Li2Cd2NAs (R3m)

This crystal was built from Li2Mg2NP (R3m; itself made from LiZnN by substitution) by replacing Mg by Cd, then replacing P by As.

We optimised the atoms and lattice with plane-wave PBEsol in VASP, keeping the symmetry. For comparison we relaxed it with the machine-learned potential PET-OMat-S.

Computing times, on virtual CPUs of a shared server
Method | k-points | One run
PBEsol (VASP) | 10×10×10 | 3.3 min on 1 CPU
PET-OMat-S | n/a | under 1 s on 1 CPU
One run is the wall time to compute the 6-atom cell from scratch, at fixed geometry with those k-points, plus any analysis of its bands, orbitals and charges, which differs between methods.

A machine-learned potential finds that this structure, once disturbed, distorts and gains at least 23 meV per atom. The density of states is a broadened average over interpolated bands, and can be 20% or more from the value at the Fermi level itself.

The crystal is trigonal (R3m). Its primitive cell in POSCAR format:
Li2Cd2NAs
1.0
0 -2.0668 -3.5798
0 -4.1336 0
-6.5901 2.0668 1.1933
Li N Cd As
2 1 2 1
Direct
0.6349 0.6349 0.9047
0.1089 0.1089 0.3267
0.0032 0.0032 0.0097
0.8876 0.8876 0.6628
0.3652 0.3652 0.0957
0.5001 0.5001 0.5004

Method | Formation energy (eV/atom) | Volume per atom (Å³) | Density of states at E_F (states/eV per atom)
PBEsol | −0.155 | 16.25 | 0.10
PET-OMat-S | −0.155 | 17.01 | n/a

It has no band gap in PBEsol.

At 0 K, PET-OMat-S finds it unstable against strain.